Computed properties of AsBN2 (R3m)

This crystal was derived from InBN2 (R3m; itself made from InN by substitution) by replacing In by Sb, then replacing Sb by As.

Method
The geometry is from rev-vdW-DF2 (Quantum ESPRESSO, 80 Ry cutoff) under symmetry constraints. Single-point runs followed with all-electron LDA (FLEUR). Values from r2SCAN+rVV10 (VASP) follow a separate relaxation.

Computing times, on virtual CPUs of a shared server
Method | k-points | One run
rev-vdW-DF2 (Quantum ESPRESSO) | 15×15×15 | 2.6 min on 8 CPUs
LDA (FLEUR) | 15×15×15 | not given
r2SCAN+rVV10 (VASP) | 15×15×15 | not given
One run is the wall time to compute the 4-atom cell from scratch, at fixed geometry with those k-points, plus any analysis of its bands, orbitals and charges, which differs between methods.

The cell's proportions changed by 43% as it relaxed.

Properties
Property | rev-vdW-DF2 | r2SCAN+rVV10 | LDA
Band gap (eV) | 1.35 | 1.58 | 1.37
Formation energy (eV/atom) | −0.109 | −0.159 | n/a
Volume per atom (Å³) | 12.27 | 12.21 | n/a
Harmonic-mean hole mass (m_e) | n/a | 1.39 | 1.44
Highest TO phonon at Γ (cm⁻¹) | 974 | n/a | n/a

In rev-vdW-DF2 the gap is nearly direct; the valence edge is mainly N p.

Stability
At 0 K, rev-vdW-DF2 finds no imaginary vibration at the zone centre, though rev-vdW-DF2 in the program VASP finds it unstable against strain.

Structure
The crystal is trigonal (R3m). Its primitive cell in JSON:
{"lattice_angstrom": [[-1.348, 2.3348, 0.0], [1.348, 2.3348, 0.0], [-1.348, -0.7783, -7.7972]], "species": ["B", "N", "N", "As"], "fractional": [[0.512, 0.976, 0.464], [0.8462, 0.3076, 0.4614], [0.3847, 0.2307, 0.846], [0.0071, 0.9857, 0.9786]]}

B has 3 N at 1.56 Å; As has 3 N at 1.87 Å.